Relaxed structures: VMo4Si3

The outermost plane of Mo on both faces of a (101) film of VMo4Si3 was replaced by Nb or W. The film has 40 atoms in its cell. They relaxed, at the in-plane lattice that an earlier step gave it.

A (101) film of VMo4Si3, about 11 Å thick (on the ordered crystal's own axes), relaxed in PBEsol:
40
Lattice="7.1795 0.0001 0 -0.7985 7.1349 0 0 0 23.0386" pbc="T T F"
Mo 5.276 5.111 6.781
Si 6.795 0.414 6.982
Si 3.098 1.527 6.972
V 2.907 4.021 7.227
Mo 1.103 6.385 7.318
Mo 5.353 2.551 7.515
Si 0.29 4.021 7.518
Mo 3.661 6.703 7.964
Mo 1.078 1.876 8.553
Si 4.443 4.527 9.116
Mo 6.508 5.974 9.233
V 1.971 4.634 9.331
Si 6.019 1.041 9.355
Mo 3.671 2.168 9.508
Si 1.584 7.116 9.748
Mo 6.553 3.493 10.117
Mo 3.831 6.546 10.763
Si 1.611 2.888 11.121
Mo 0.361 0.685 11.37
Si 5.207 1.813 11.519
V 1.208 5.369 11.519
Mo 3.827 4.006 11.669
Si 5.877 5.494 11.917
Mo 2.884 0.972 12.275
Mo 6.727 3.337 12.922
Si 2.902 5.937 13.29
Mo 5.731 0.325 13.531
Si 4.349 2.534 13.684
V 0.393 6.046 13.707
Mo 2.018 3.568 13.806
Si 0.81 1.355 13.923
Mo 4.93 4.851 14.486
Mo 3.059 0.82 15.075
Mo 5.925 2.04 15.523
Si -0.029 4.307 15.521
Mo 2.229 5.378 15.72
V -0.321 6.907 15.811
Si 3.64 3.235 16.057
Si 4.359 6.82 16.067
Mo 1.298 2.248 16.258

A (101) film of VMo4Si3, about 11 Å thick (on the ordered crystal's own axes), relaxed in r2SCAN:
40
Lattice="7.1795 0.0001 0 -0.7985 7.1349 0 0 0 23.0386" pbc="T T F"
Mo 5.251 5.111 6.736
Si 3.098 1.538 6.925
Si 6.792 0.409 6.953
V 2.915 4.027 7.173
Mo 1.119 6.388 7.29
Mo 5.355 2.54 7.494
Si 0.283 4.028 7.486
Mo 3.656 6.71 7.941
Mo 1.077 1.877 8.524
Si 4.435 4.526 9.094
Mo 6.501 5.975 9.206
Si 6.023 1.044 9.346
V 1.965 4.634 9.314
Mo 3.676 2.164 9.488
Si 1.582 7.113 9.74
Mo 6.552 3.494 10.106
Mo 3.835 6.551 10.754
Si 1.612 2.888 11.117
Mo 0.359 0.685 11.368
Si 5.209 1.815 11.519
V 1.208 5.369 11.519
Mo 3.827 4.004 11.671
Si 5.877 5.494 11.921
Mo 2.889 0.976 12.284
Mo 6.728 3.336 12.932
Si 2.9 5.935 13.299
Mo 5.727 0.33 13.55
Si 4.352 2.539 13.693
V 0.393 6.04 13.725
Mo 2.02 3.561 13.833
Si 0.81 1.347 13.944
Mo 4.932 4.851 14.514
Mo 3.067 0.816 15.098
Mo 5.914 2.04 15.544
Si -0.022 4.3 15.552
Mo 2.23 5.394 15.749
V -0.316 6.916 15.865
Si 3.636 3.231 16.085
Si 4.37 6.821 16.114
Mo 1.301 2.224 16.302

A (101) film of VMo4Si3, about 11 Å thick (on the ordered crystal's own axes), with Nb for the outermost Mo, relaxed in PBEsol:
40
Lattice="7.1795 0.0001 0 -0.7985 7.1349 0 0 0 22.4802" pbc="T T F"
Nb 5.268 5.123 6.32
Si 6.821 0.445 6.718
Si 3.094 1.499 6.702
V 2.856 3.983 6.994
Mo 1.095 6.371 7.032
Mo 5.344 2.536 7.237
Si 0.258 4.023 7.269
Mo 3.69 6.697 7.689
Mo 1.088 1.895 8.299
Si 4.458 4.528 8.794
Mo 6.506 5.999 8.945
Si 6.022 1.048 9.079
V 1.977 4.636 9.06
Mo 3.66 2.171 9.24
Si 1.59 7.116 9.461
Mo 6.545 3.505 9.837
Mo 3.833 6.546 10.483
Si 1.607 2.895 10.853
Mo 0.366 0.688 11.104
Si 5.209 1.815 11.24
V 1.215 5.376 11.24
Mo 3.829 4.012 11.376
Si 5.884 5.49 11.628
Mo 2.885 0.974 11.997
Mo 6.74 3.33 12.643
Si 2.902 5.943 13.019
Mo 5.735 0.315 13.24
Si 4.357 2.537 13.402
V 0.394 6.052 13.42
Mo 2.043 3.569 13.535
Si 0.81 1.37 13.687
Mo 4.948 4.863 14.181
Mo 3.051 0.848 14.791
Mo 5.911 2.029 15.243
Si -0.024 4.275 15.211
Mo 2.216 5.368 15.448
V -0.352 6.853 15.487
Si 3.669 3.265 15.762
Si 4.332 6.813 15.778
Nb 1.31 2.241 16.16

A (101) film of VMo4Si3, about 11 Å thick (on the ordered crystal's own axes), with Nb for the outermost Mo, relaxed in r2SCAN:
40
Lattice="7.1795 0.0001 0 -0.7985 7.1349 0 0 0 22.4802" pbc="T T F"
Nb 5.262 5.126 6.268
Si 6.815 0.443 6.69
Si 3.093 1.508 6.663
V 2.86 3.989 6.945
Mo 1.102 6.37 7.001
Mo 5.345 2.527 7.214
Si 0.253 4.025 7.238
Mo 3.687 6.697 7.661
Mo 1.083 1.894 8.271
Si 4.454 4.527 8.77
Mo 6.502 6.002 8.921
V 1.975 4.635 9.043
Si 6.022 1.05 9.068
Mo 3.667 2.168 9.224
Si 1.59 7.114 9.447
Mo 6.546 3.504 9.828
Mo 3.836 6.551 10.475
Si 1.608 2.895 10.849
Mo 0.364 0.689 11.101
Si 5.211 1.817 11.24
V 1.216 5.377 11.24
Mo 3.83 4.009 11.379
Si 5.884 5.491 11.631
Mo 2.889 0.977 12.006
Mo 6.739 3.331 12.652
Si 2.9 5.943 13.033
Mo 5.732 0.322 13.256
Si 4.358 2.538 13.412
V 0.393 6.049 13.437
Mo 2.047 3.566 13.56
Si 0.808 1.366 13.71
Mo 4.948 4.858 14.209
Mo 3.051 0.845 14.819
Si -0.021 4.271 15.242
Mo 5.902 2.029 15.266
Mo 2.215 5.375 15.479
V -0.347 6.857 15.535
Si 3.667 3.258 15.79
Si 4.341 6.813 15.817
Nb 1.314 2.235 16.212

A (101) film of VMo4Si3, about 11 Å thick (on the ordered crystal's own axes), with W for the outermost Mo, relaxed in PBEsol:
40
Lattice="7.1795 0.0001 0 -0.7985 7.1349 0 0 0 22.4802" pbc="T T F"
W 5.35 5.127 6.554
Si 6.786 0.441 6.664
Si 3.102 1.505 6.702
V 2.932 4.008 6.947
Mo 1.065 6.374 7.032
Mo 5.359 2.545 7.225
Si 0.33 3.986 7.207
Mo 3.675 6.693 7.68
Mo 1.083 1.859 8.271
Si 4.435 4.517 8.855
Mo 6.502 5.974 8.935
V 1.969 4.63 9.047
Si 6.012 1.044 9.074
Mo 3.666 2.165 9.235
Si 1.588 7.108 9.465
Mo 6.556 3.496 9.839
Mo 3.832 6.542 10.488
Si 1.608 2.891 10.843
Mo 0.362 0.686 11.085
Si 5.208 1.814 11.24
V 1.208 5.368 11.24
Mo 3.828 4.007 11.395
Si 5.881 5.491 11.637
Mo 2.881 0.972 11.992
Mo 6.73 3.341 12.641
Si 2.894 5.94 13.015
Mo 5.729 0.32 13.245
Si 4.353 2.527 13.407
V 0.389 6.043 13.433
Mo 2.019 3.562 13.545
Si 0.801 1.346 13.625
Mo 4.914 4.854 14.209
Mo 3.048 0.833 14.801
Mo 5.918 2.045 15.255
Si -0.068 4.343 15.273
Mo 2.222 5.338 15.448
V -0.336 6.931 15.533
Si 3.668 3.23 15.817
Si 4.337 6.821 15.778
W 1.305 2.324 15.926

A (101) film of VMo4Si3, about 11 Å thick (on the ordered crystal's own axes), with W for the outermost Mo, relaxed in r2SCAN:
40
Lattice="7.1795 0.0001 0 -0.7985 7.1349 0 0 0 22.4802" pbc="T T F"
W 5.344 5.128 6.532
Si 6.779 0.435 6.627
Si 3.103 1.515 6.66
V 2.94 4.012 6.898
Mo 1.077 6.374 7.004
Mo 5.363 2.53 7.203
Si 0.331 3.987 7.169
Mo 3.672 6.698 7.657
Mo 1.081 1.856 8.238
Si 4.426 4.514 8.838
Mo 6.498 5.977 8.895
V 1.962 4.626 9.031
Si 6.016 1.046 9.065
Mo 3.672 2.161 9.217
Si 1.589 7.106 9.456
Mo 6.559 3.492 9.831
Mo 3.837 6.544 10.48
Si 1.609 2.893 10.843
Mo 0.362 0.688 11.082
Si 5.209 1.815 11.24
V 1.207 5.367 11.24
Mo 3.83 4.007 11.398
Si 5.882 5.492 11.637
Mo 2.882 0.977 12
Mo 6.726 3.343 12.65
Si 2.892 5.941 13.024
Mo 5.724 0.326 13.263
Si 4.355 2.531 13.415
V 0.386 6.036 13.449
Si 0.799 1.337 13.642
Mo 2.023 3.559 13.586
Mo 4.911 4.852 14.242
Mo 3.053 0.83 14.824
Mo 5.903 2.047 15.277
Si -0.068 4.344 15.311
Mo 2.222 5.35 15.476
V -0.333 6.94 15.582
Si 4.346 6.823 15.821
W 1.307 2.317 15.948
Si 3.663 3.222 15.853
